Fe3Co10Ni (P3m1)

The starting structure is that of Co (P6_3/mmc), with 1/14 of the Co replaced by Ni and 3/14 of the Co replaced by Fe in one ordered arrangement.

How was it computed?
The DFT code relaxed the cell in PBEsol, with the DFT code's soft PAW datasets, plane waves to 420 eV, Gaussian smearing of 0.1 eV. That geometry also served for r2SCAN. A copy was also relaxed with the machine-learned potential MACE-MPA-0.

Computing times, on virtual CPUs of a shared Intel Xeon (Granite Rapids) server
Method | k-points | One run
PBEsol | 15×15×1 | 1.8 min on 8 CPUs
r2SCAN | 15×15×1 | 5 min on 2 CPUs
MACE-MPA-0 | n/a | under 1 s on 1 CPU
One run is the wall time to compute the 14-atom cell from scratch, at fixed geometry with those k-points, plus any analysis of its bands, orbitals and charges, which differs between methods.

The density of states is a broadened average over interpolated bands, and can be 20% or more from the value at the Fermi level itself. The spins were started parallel, and another order may lie lower. The k-mesh alone can make changes of about 3% in the density of states, so its trend here is hardly resolved.

Where are the atoms?
The crystal is trigonal (P3m1). Its primitive cell in POSCAR format:
Fe3Co10Ni
1.0
2.4544 0 0
-1.2272 2.1256 0
0 0 28.1998
Fe Co Ni
3 10 1
Direct
0.6667 0.3333 0.1063
0.3333 0.6667 0.3227
0.3333 0.6667 0.7498
0.3333 0.6667 0.0335
0.3333 0.6667 0.1795
0.6667 0.3333 0.2494
0.6667 0.3333 0.3951
0.3333 0.6667 0.4656
0.6667 0.3333 0.5354
0.6667 0.3333 0.6773
0.6667 0.3333 0.8227
0.3333 0.6667 0.8928
0.6667 0.3333 0.9634
0.3333 0.6667 0.6064

What is known of its stability?
At 0 K, MACE-MPA-0 finds no imaginary vibration at the zone centre. In PBEsol it is unstable against its elements.

What does the calculation predict?
Formation energy (eV/atom): PBEsol gives 0.044, MACE-MPA-0 gives 0.043
Bulk modulus (GPa): MACE-MPA-0 gives 159
Density of states within 0.4 eV of E_F (states/eV per atom): PBEsol gives 1.20, r2SCAN gives 0.81

The force field MEAM disagrees on the bulk modulus, giving 203 GPa.